HgBe2S3 (P63mc)

This crystal was derived from HgZn2S3 (P63mc; itself made from ZnS by substitution) by replacing Zn by Mg, then replacing Mg by Be.

VASP relaxed the cell in PBE, with PBE PAW potentials (Be, S, Hg), a 450 eV cutoff, Gaussian smearing of 0.02 eV. That geometry also served for the hybrid HSE06@PBE (GPAW). A copy was also relaxed with the machine-learned potential MACE-MPA-0.

Computing times, on virtual CPUs of a shared server
Method | k-points | One run
PBE (VASP) | 8×8×2 | not given
r2SCAN (VASP) | 8×8×2 | not given
HSE06@PBE (GPAW) | 5×5×1 | 2.8 min on 2 CPUs
MACE-MPA-0 | n/a | under 1 s on 1 CPU
One run is the wall time to compute the 12-atom cell from scratch, at fixed geometry with those k-points, plus any analysis of its bands, orbitals and charges, which differs between methods.

Spin-orbit coupling is left out of the properties listed below, though the crystal holds Hg. The formation energy's elemental references include the S8 molecule.

data_HgBe2S3
_symmetry_space_group_name_H-M 'P63mc'
_symmetry_Int_Tables_number 186
_cell_length_a 3.646
_cell_length_b 3.646
_cell_length_c 18.748
_cell_angle_alpha 90
_cell_angle_beta 90
_cell_angle_gamma 120
loop_
_atom_site_label
_atom_site_fract_x
_atom_site_fract_y
_atom_site_fract_z
S1 0.6667 0.3333 0.4548
S2 0.3333 0.6667 0.3088
S3 0 0 0.1008
Be1 0.6667 0.3333 0.3437
Be2 0 0 0.4907
Hg1 0.3333 0.6667 0.1762

Be has 4 S at 2.06 to 2.21 Å; Hg has 4 S at 2.49 to 2.54 Å.

Property | Method and value
Band gap (eV) | PBE gives 1.05, HSE06@PBE gives 2.00
Formation energy (eV/atom) | PBE gives −0.602, MACE-MPA-0 gives −0.625
Volume per atom (Å³) | PBE gives 17.98, MACE-MPA-0 gives 17.94
Bulk modulus (GPa) | PBE gives 72, MACE-MPA-0 gives 68
Harmonic-mean electron mass (m_e) | PBE gives 0.236
Harmonic-mean hole mass (m_e) | PBE gives 0.58

In PBE the gap is direct; the valence edge is mainly S p; the conduction edge is mainly Hg s, S p and S s.

At 0 K, MACE-MPA-0 finds no imaginary vibration in a supercell of 48 atoms.